Relaxed structures: In3GaAl2Sb6

One point defect at a time was put into In3GaAl2Sb6: Al vacancy; In vacancy (site 2 of 2); Sb vacancy (site 3 of 3). The perfect cell has 24 atoms. Its lattice was held, and the atoms relaxed.

In3GaAl2Sb6 (P-4m2), relaxed in PBE (SIESTA):
{"group": "P-4m2", "cell": {"a": 4.57, "c": 19.346}, "sites": [["Al", "2e", 0, 0, 0.3336], ["Ga", "1a", 0, 0, 0], ["In", "1c", 0.5, 0.5, 0.5], ["In", "2f", 0.5, 0.5, 0.167], ["Sb", "2g", 0, 0.5, 0.2561], ["Sb", "2g", 0, 0.5, 0.589], ["Sb", "2g", 0, 0.5, 0.9219]]}

A neutral Al vacancy in In3GaAl2Sb6 (P-4m2), 24-atom cell, spin-polarized, relaxed in PBEsol (VASP):
23
Lattice="4.4885 -4.4885 0 4.4885 4.4885 0 -4.4885 0 18.89" pbc="T T T"
Ga 0 0 0.133
Ga 4.488 0 0.07
Sb 4.488 -2.211 1.613
Sb 4.488 2.211 1.613
In 2.244 -2.244 3.361
In 2.244 2.244 3.361
Sb 2.029 0 5.118
Sb 6.948 0 5.118
Al 4.488 0 6.296
Sb 4.488 -2.469 7.461
Sb 4.488 2.469 7.461
In 2.244 -2.244 9.221
In 2.244 2.244 9.221
Sb -2.276 0 10.972
Sb 2.276 0 10.972
Al 0 0 12.467
Al 4.488 0 12.526
Sb 0 -2.229 14.026
Sb 0 2.229 14.026
In 2.244 -2.244 15.753
In 2.244 2.244 15.753
Sb -2.26 0 17.479
Sb 2.26 0 17.479

A neutral Al vacancy in In3GaAl2Sb6 (P-4m2), 24-atom cell, spin-polarized, relaxed in PBE (SIESTA):
23
Lattice="4.5701 -4.5701 0 4.5701 4.5701 0 -4.5701 0 19.3459" pbc="T T T"
Ga 0 0 0.109
Ga 4.57 0 0.051
Sb 4.57 -2.255 1.629
Sb 4.57 2.255 1.629
In 2.285 -2.285 3.419
In 2.285 2.285 3.419
Sb 2.137 0 5.207
Sb 7.004 0 5.207
Al 4.57 0 6.46
Sb 4.57 -2.446 7.695
Sb 4.57 2.446 7.695
In 2.285 -2.285 9.486
In 2.285 2.285 9.486
Sb -2.311 0 11.279
Sb 2.311 0 11.279
Al 0 0 12.792
Al 4.57 0 12.836
Sb 0 -2.274 14.353
Sb 0 2.274 14.353
In 2.285 -2.285 16.114
In 2.285 2.285 16.114
Sb -2.298 0 17.875
Sb 2.298 0 17.875

A neutral In vacancy (site 2 of 2) in In3GaAl2Sb6 (P-4m2), 24-atom cell, relaxed in PBEsol (VASP):
{"group": "I-42m", "cell": {"a": 6.348, "c": 37.78}, "sites": [["Al", "8h", 0, 0.5, 0.0768], ["Ga", "4d", 0, 0.5, 0.25], ["In", "2b", 0, 0, 0.5], ["In", "4e", 0, 0, 0.1622], ["In", "4e", 0, 0, 0.3347], ["Sb", "8i", 0.2158, 0.2158, 0.0363], ["Sb", "8i", 0.2439, 0.2439, 0.3822], ["Sb", "8i", 0.2462, 0.2462, 0.2097]]}

A neutral In vacancy (site 2 of 2) in In3GaAl2Sb6 (P-4m2), 24-atom cell, relaxed in PBE (SIESTA):
{"group": "I-42m", "cell": {"a": 6.463, "c": 38.692}, "sites": [["Al", "8h", 0, 0.5, 0.0781], ["Ga", "4d", 0, 0.5, 0.25], ["In", "2b", 0, 0, 0.5], ["In", "4e", 0, 0, 0.1629], ["In", "4e", 0, 0, 0.3348], ["Sb", "8i", 0.2235, 0.2235, 0.0386], ["Sb", "8i", 0.2452, 0.2452, 0.3816], ["Sb", "8i", 0.2472, 0.2472, 0.2099]]}

A neutral Sb vacancy (site 3 of 3) in In3GaAl2Sb6 (P-4m2), 24-atom cell, relaxed in PBEsol (VASP):
23
Lattice="4.4885 -4.4885 0 4.4885 4.4885 0 -4.4885 0 18.89" pbc="T T T"
Ga 4.48 -0.025 0.037
Ga 4.48 4.441 0.085
Sb 4.48 -2.283 1.579
Sb 4.48 2.149 1.613
In 2.254 -2.391 3.335
In 2.218 2.097 3.335
Sb 2.027 -0.174 5.121
Sb 6.933 -0.174 5.121
Al 4.48 -0.826 5.9
Al -0.008 -0.61 7.144
Sb 4.48 -2.487 7.925
In 1.898 -1.85 9.081
In 2.574 2.639 9.081
Sb 2.176 -4.132 10.865
Sb 2.296 0.357 10.865
Al -0.008 0.283 12.348
Al 4.48 0.13 12.447
Sb -0.008 -2.045 13.879
Sb -0.008 2.4 14.012
In 2.191 -2.169 15.681
In 2.281 2.319 15.681
Sb -2.265 0.046 17.431
Sb 2.248 0.046 17.431

A neutral Sb vacancy (site 3 of 3) in In3GaAl2Sb6 (P-4m2), 24-atom cell, relaxed in PBE (SIESTA):
23
Lattice="4.5701 -4.5701 0 4.5701 4.5701 0 -4.5701 0 19.3459" pbc="T T T"
Ga 4.562 -0.031 0.028
Ga 4.562 4.523 0.071
Sb 4.562 -2.333 1.617
Sb 4.562 2.186 1.634
In 2.285 -2.457 3.402
In 2.268 2.113 3.402
Sb 2.089 -0.202 5.228
Sb 7.035 -0.202 5.228
Al 4.562 -0.818 6.079
Al -0.008 -0.56 7.256
Sb 4.562 -2.501 8.119
In 1.93 -1.874 9.345
In 2.623 2.696 9.345
Sb 2.223 -4.205 11.169
Sb 2.33 0.365 11.169
Al -0.008 0.287 12.673
Al 4.562 0.132 12.75
Sb -0.008 -2.09 14.208
Sb -0.008 2.449 14.334
In 2.235 -2.215 16.047
In 2.318 2.355 16.047
Sb -2.303 0.04 17.836
Sb 2.286 0.04 17.836
